Relaxed structures: TiTa2N3

One point defect at a time was put into TiTa2N3: N vacancy (next to 5 Ta and 1 Ti); Ti-on-Ta antisite. The perfect cell has 30 atoms. Its lattice was held, and the atoms relaxed.

A neutral N vacancy (next to 5 Ta and 1 Ti) in TiTa2N3 (I4/mmm), 30-atom cell, relaxed in PBEsol (VASP):
{"group": "I4", "cell": {"a": 6.852, "c": 12.975}, "sites": [["N", "2a", 0, 0, 0.1373], ["N", "2a", 0, 0, 0.7951], ["N", "8c", 0.0916, 0.3017, 0.9664], ["N", "8c", 0.096, 0.3056, 0.6353], ["N", "8c", 0.0967, 0.3019, 0.2992], ["Ta", "2a", 0, 0, 0.6239], ["Ta", "2a", 0, 0, 0.9636], ["Ta", "8c", 0.0924, 0.283, 0.4624], ["Ta", "8c", 0.1066, 0.2951, 0.1367], ["Ti", "2a", 0, 0, 0.3032], ["Ti", "8c", 0.1011, 0.2917, 0.8027]]}

A neutral Ti-on-Ta antisite in TiTa2N3 (I4/mmm), 30-atom cell, relaxed in PBEsol (VASP):
{"group": "I4", "cell": {"a": 6.852, "c": 12.975}, "sites": [["N", "2a", 0, 0, 0.1345], ["N", "2a", 0, 0, 0.4691], ["N", "2a", 0, 0, 0.7981], ["N", "8c", 0.0986, 0.3007, 0.9649], ["N", "8c", 0.0989, 0.3, 0.3001], ["N", "8c", 0.0989, 0.2964, 0.6344], ["Ta", "2a", 0, 0, 0.9611], ["Ta", "8c", 0.0999, 0.2972, 0.4635], ["Ta", "8c", 0.102, 0.3012, 0.1372], ["Ti", "2a", 0, 0, 0.3015], ["Ti", "2a", 0, 0, 0.6397], ["Ti", "8c", 0.0983, 0.2965, 0.7988]]}
